Relaxed structures: NiMn

In NiMn, a fraction x of the Ni atoms was replaced by Co. Every composition used one cell of 8 atoms with 4 of these sites, and the atoms and the lattice relaxed.

NiMn (Pm-3m), spin-polarized, relaxed in r2SCAN (VASP):
{"group": "Pm-3m", "cell": {"a": 2.922}, "sites": [["Mn", "1a", 0, 0, 0], ["Ni", "1b", 0.5, 0.5, 0.5]]}

CoNi3Mn4 (Im-3m), spin-polarized, relaxed in PBEsol (VASP):
{"group": "Im-3m", "cell": {"a": 5.726}, "sites": [["Co", "2a", 0, 0, 0], ["Mn", "8c", 0.25, 0.25, 0.25], ["Ni", "6b", 0, 0, 0.5]]}

CoNiMn2 (P4/mmm), spin-polarized, relaxed in r2SCAN (VASP):
{"group": "P4/mmm", "cell": {"a": 4.082, "c": 2.879}, "sites": [["Co", "1d", 0.5, 0.5, 0.5], ["Mn", "2f", 0, 0.5, 0], ["Ni", "1b", 0, 0, 0.5]]}

CoNiMn2 (P4/mmm), spin-polarized, relaxed in PBEsol (VASP):
{"group": "P4/mmm", "cell": {"a": 3.999, "c": 2.883}, "sites": [["Co", "1d", 0.5, 0.5, 0.5], ["Mn", "2f", 0, 0.5, 0], ["Ni", "1b", 0, 0, 0.5]]}

Co3NiMn4 (Im-3m), spin-polarized, relaxed in PBEsol (VASP):
{"group": "Im-3m", "cell": {"a": 5.655}, "sites": [["Co", "6b", 0, 0, 0.5], ["Mn", "8c", 0.25, 0.25, 0.25], ["Ni", "2a", 0, 0, 0]]}

CoMn (Pm-3m), spin-polarized, relaxed in r2SCAN (VASP):
{"group": "Pm-3m", "cell": {"a": 2.843}, "sites": [["Co", "1b", 0.5, 0.5, 0.5], ["Mn", "1a", 0, 0, 0]]}
